Monoclinic W2ReMoP8 from first principles

W2ReMoP8 was derived from WMoP4 (Cm; itself made from MoP2 by substitution) by making a 2 + 2 superlattice of Mo and Re (010) planes (on the ordered crystal's own axes).

How was it computed?
The geometry is from r2SCAN (VASP, 450 eV cutoff) under symmetry constraints. Values from the machine-learned potential MACE-MPA-0 follow a separate relaxation.

Computing times, on virtual CPUs of a shared server
Method | k-points | One run
r2SCAN (VASP) | 7×5×3 | not given
r2SCAN (GPAW) | 7×5×3 | 40 min on 8 CPUs
r2SCAN+rVV10 (VASP) | 7×5×3 | not given
MACE-MPA-0 | n/a | 1.2 s on 1 CPU
One run is the wall time to compute the 24-atom cell from scratch, at fixed geometry with those k-points, plus any analysis of its bands, orbitals and charges, which differs between methods.

The density of states is a broadened average over interpolated bands, and can be 20% or more from the value at the Fermi level itself. The formation energy's elemental references include orthorhombic P.

Where are the atoms?
Monoclinic, Pc (No. 7), with a = 4.986 Å, b = 6.334 Å, c = 11.128 Å, β = 90.0°
P 2a (0.620, 0.375, 0.0702), 2a (0.620, 0.125, 0.5685), 2a (0.120, 0.626, 0.4313), 2a (0.120, 0.124, 0.4318), 2a (0.804, 0.622, 0.2993), 2a (0.803, 0.128, 0.2999), 2a (0.303, 0.376, 0.2015), 2a (0.303, 0.126, 0.7001)
Re 2a (0.502, 0.378, 0.4042)
Mo 2a (0.503, 0.128, 0.9052)
W 2a (0.001, 0.623, 0.0934), 2a (0.001, 0.127, 0.0946)

What does the calculation predict?
Property | r2SCAN | MACE-MPA-0
Formation energy (eV/atom) | −0.416 | −0.415
Volume per atom (Å³) | 14.64 | 14.39
Bulk modulus (GPa) | n/a | 214
Density of states within 0.4 eV of E_F (states/eV per atom) | 0.19 | n/a

It has no band gap in r2SCAN, and the states at the Fermi level are mainly W d, Re d and P p.

What is known of its stability?
At 0 K, MACE-MPA-0 finds no imaginary vibration in a supercell of 48 atoms.